Cubic Cr12Mn11B6 from first principles

The starting structure is that of Mn23C6 (Fm-3m), with the Mn on one of its sites replaced by Cr, and C replaced by B.

VASP relaxed the atoms and the lattice in PBE, with PBE PAW potentials (B, Cr_pv, Mn_pv), a 520 eV cutoff, Gaussian smearing of 0.1 eV and 4×4×4 k-points along the computed cell's own vectors. The spins are collinear and spin–orbit coupling is left out, so no moment has an orbital part. An atom's moment is the part within a sphere round it, so the atoms' moments needn't add up to the cell's. In a test, such moments on V to Ni lay typically 0.2 to 0.4 μB from measured ordered moments. In a test, a search of spin orders like the one below ended with antiparallel spins for three in four known antiferromagnets, and with parallel ones for seven in eight ferromagnets.

Computing times, on virtual CPUs of a shared Intel Xeon server
Method | k-points | Work | Runs | Total CPU time
PBE (VASP) | 4×4×4 | 1 cell of 29 atoms, relaxed | 7 | 6.2 h
A total includes any relaxation, mostly from another method's geometry, and further runs for band edges, spin states, other properties or references, whose cells and meshes can differ.

The PBE formation energy is against the pure elements, each relaxed by the same method, and has no fitted corrections. In a test on known compounds, such values lay typically 0.05 eV per atom from measured enthalpies, and over 0.18 in one case of ten. It doesn't show whether the crystal is stable against other compounds.

The crystal is cubic (Fm-3m). Its 29-atom cell in fractional coordinates:
a, b, c = 7.506, 7.506, 7.506 Å; α, β, γ = 60°, 60°, 60°
B 0.7802 0.2198 0.7802
B 0.7802 0.2198 0.2198
B 0.2198 0.7802 0.7802
B 0.2198 0.2198 0.7802
B 0.7802 0.7802 0.2198
B 0.2198 0.7802 0.2198
Cr 0.5 0.847 0.5
Cr 0.847 0.5 0.5
Cr 0.5 0.847 0.153
Cr 0.153 0.5 0.847
Cr 0.847 0.5 0.153
Cr 0.5 0.5 0.847
Cr 0.153 0.847 0.5
Cr 0.5 0.153 0.847
Cr 0.5 0.5 0.153
Cr 0.847 0.153 0.5
Cr 0.153 0.5 0.5
Cr 0.5 0.153 0.5
Mn 0.5 0.5 0.5
Mn 0.75 0.75 0.75
Mn 0.25 0.25 0.25
Mn 0.8799 0.8799 0.8799
Mn 0.6397 0.1201 0.1201
Mn 0.1201 0.6397 0.1201
Mn 0.1201 0.1201 0.6397
Mn 0.8799 0.3603 0.8799
Mn 0.8799 0.8799 0.3603
Mn 0.3603 0.8799 0.8799
Mn 0.1201 0.1201 0.1201

Spin moments in μB, in the same order of atoms:
PBE: 0.01 0.01 0.01 0.01 0.01 0.01 −0.03 −0.03 −0.03 −0.03 −0.03 −0.03 −0.03 −0.03 −0.03 −0.03 −0.03 −0.03 2.29 −2.10 2.15 0.92 −1.18 −1.18 −1.18 0.92 0.92 0.92 −1.18

Property | Method and value
Net spin moment of the 29-atom cell | PBE gives 1.01 μB
Formation energy | PBE gives −0.178 eV/atom
Volume | PBE gives 10.31 Å³ per atom

In PBE the state given has antiparallel spins that don't cancel, and no gap or one of under 0.1 eV. Its spins started with sizes of 4 μB on some of the Mn. The crystal was first relaxed from a start with parallel spins, and two other patterns of signs were then tried at that geometry. The lower lay 19 meV per atom of Mn below the first state, so it was relaxed in its turn and is the one given. The first had antiparallel spins that don't cancel, with a net moment of 0.66 μB for this cell. An order that wasn't tried may lie lower. The relaxation kept the symmetry of the atoms and their starting spins. Any distortions of under 0.02 Å were then averaged out.